Relaxed structures: AgHg2BSe2S2

In AgHg2BSe2S2, every Ag atom was replaced by K, Cu or Au. Each began in the structure of AgHg2BSe2S2, and the atoms and the lattice relaxed within its symmetry.

AgHg2BSe2S2 (Pmn21), relaxed in PBEsol:
{"group": "Pmn2_1", "cell": {"a": 7.921, "b": 6.751, "c": 6.513}, "sites": [["Ag", "2a", 0, 0.8765, 0.0094], ["B", "2a", 0, 0.1764, 0.5112], ["Hg", "4b", 0.2415, 0.7017, 0.5154], ["S", "2a", 0, 0.1887, 0.8046], ["S", "2a", 0, 0.9177, 0.3918], ["Se", "4b", 0.2197, 0.3164, 0.4133]]}

AgHg2BSe2S2 (Pmn21), relaxed in r2SCANh:
{"group": "Pmn2_1", "cell": {"a": 8.031, "b": 6.783, "c": 6.553}, "sites": [["Ag", "2a", 0, 0.8687, 0.0083], ["B", "2a", 0, 0.1778, 0.5124], ["Hg", "4b", 0.2421, 0.7029, 0.5149], ["S", "2a", 0, 0.191, 0.8046], ["S", "2a", 0, 0.918, 0.3969], ["Se", "4b", 0.216, 0.3179, 0.4112]]}

KHg2BSe2S2 (Pmn21), relaxed in r2SCAN:
{"group": "Pmn2_1", "cell": {"a": 9.493, "b": 6.287, "c": 6.42}, "sites": [["B", "2a", 0, 0.1888, 0.5236], ["Hg", "4b", 0.2492, 0.2781, 0.995], ["K", "2a", 0, 0.7864, 0.981], ["S", "2a", 0, 0.2688, 0.8134], ["S", "2a", 0, 0.8916, 0.4596], ["Se", "4b", 0.1858, 0.3064, 0.4034]]}

KHg2BSe2S2 (Pmn21), relaxed in HSE06:
{"group": "Pmn2_1", "cell": {"a": 9.323, "b": 6.401, "c": 6.475}, "sites": [["B", "2a", 0, 0.192, 0.5232], ["Hg", "4b", 0.2483, 0.7101, 0.4966], ["K", "2a", 0, 0.8084, 0.9862], ["S", "2a", 0, 0.2711, 0.8096], ["S", "2a", 0, 0.8989, 0.4614], ["Se", "4b", 0.1867, 0.3097, 0.4004]]}

CuHg2BSe2S2 (Pmn21), relaxed in r2SCAN:
{"group": "Pmn2_1", "cell": {"a": 7.651, "b": 6.846, "c": 6.401}, "sites": [["B", "2a", 0, 0.1628, 0.5123], ["Cu", "2a", 0, 0.8787, 0.013], ["Hg", "4b", 0.241, 0.6893, 0.5117], ["S", "2a", 0, 0.1518, 0.8126], ["S", "2a", 0, 0.916, 0.3701], ["Se", "4b", 0.2313, 0.3066, 0.4215]]}

CuHg2BSe2S2 (Pmn21), relaxed in HSE06:
{"group": "Pmn2_1", "cell": {"a": 7.745, "b": 6.797, "c": 6.401}, "sites": [["B", "2a", 0, 0.1651, 0.5125], ["Cu", "2a", 0, 0.8763, 0.0139], ["Hg", "4b", 0.2427, 0.6903, 0.5101], ["S", "2a", 0, 0.1576, 0.8127], ["S", "2a", 0, 0.9134, 0.3771], ["Se", "4b", 0.2272, 0.3068, 0.419]]}

AuHg2BSe2S2 (Pmn21), relaxed in r2SCAN:
{"group": "Pmn2_1", "cell": {"a": 8.091, "b": 6.689, "c": 6.693}, "sites": [["Au", "2a", 0, 0.9723, 0.0368], ["B", "2a", 0, 0.1764, 0.4973], ["Hg", "4b", 0.2393, 0.6922, 0.524], ["S", "2a", 0, 0.2151, 0.782], ["S", "2a", 0, 0.9104, 0.3865], ["Se", "4b", 0.223, 0.3081, 0.4119]]}

AuHg2BSe2S2 (Pmn21), relaxed in r2SCANh:
{"group": "Pmn2_1", "cell": {"a": 8.082, "b": 6.688, "c": 6.65}, "sites": [["Au", "2a", 0, 0.9651, 0.0377], ["B", "2a", 0, 0.1761, 0.4987], ["Hg", "4b", 0.2399, 0.6901, 0.5211], ["S", "2a", 0, 0.2128, 0.7854], ["S", "2a", 0, 0.9091, 0.3898], ["Se", "4b", 0.2219, 0.3077, 0.4103]]}

AuHg2BSe2S2 (Pmn21), relaxed in HSE06:
{"group": "Pmn2_1", "cell": {"a": 8.15, "b": 6.701, "c": 6.611}, "sites": [["Au", "2a", 0, 0.9529, 0.0375], ["B", "2a", 0, 0.1748, 0.5007], ["Hg", "4b", 0.2416, 0.6877, 0.5164], ["S", "2a", 0, 0.2092, 0.7898], ["S", "2a", 0, 0.9071, 0.3946], ["Se", "4b", 0.2193, 0.3053, 0.4095]]}

KHg2BSe2S2 (Pmn21), held on the lattice of AgHg2BSe2S2, relaxed in PBEsol:
{"group": "Pmn2_1", "cell": {"a": 7.921, "b": 6.752, "c": 6.512}, "sites": [["B", "2a", 0, 0.2109, 0.5191], ["Hg", "4b", 0.2364, 0.7014, 0.5065], ["K", "2a", 0, 0.9247, 0.0031], ["S", "2a", 0, 0.3109, 0.7889], ["S", "2a", 0, 0.9361, 0.4509], ["Se", "4b", 0.2119, 0.3295, 0.3997]]}

KHg2BSe2S2 (Pmn21), held on the lattice of AgHg2BSe2S2, relaxed in r2SCAN (doubtful: this method may have relaxed the cell to another structure than the given one):
{"group": "Pmn2_1", "cell": {"a": 8.032, "b": 6.801, "c": 6.573}, "sites": [["B", "2a", 0, 0.2033, 0.5134], ["Hg", "4b", 0.2256, 0.672, 0.4627], ["K", "2a", 0, 0.9551, 0.0655], ["S", "2a", 0, 0.3152, 0.7757], ["S", "2a", 0, 0.9145, 0.534], ["Se", "4b", 0.2131, 0.2977, 0.3802]]}

KHg2BSe2S2 (Pmn21), held on the lattice of AgHg2BSe2S2, relaxed in HSE06:
{"group": "Pmn2_1", "cell": {"a": 8.079, "b": 6.784, "c": 6.552}, "sites": [["B", "2a", 0, 0.2067, 0.5176], ["Hg", "4b", 0.2381, 0.6962, 0.5027], ["K", "2a", 0, 0.9152, 0.0102], ["S", "2a", 0, 0.2993, 0.7893], ["S", "2a", 0, 0.9293, 0.4594], ["Se", "4b", 0.2073, 0.3253, 0.3962]]}
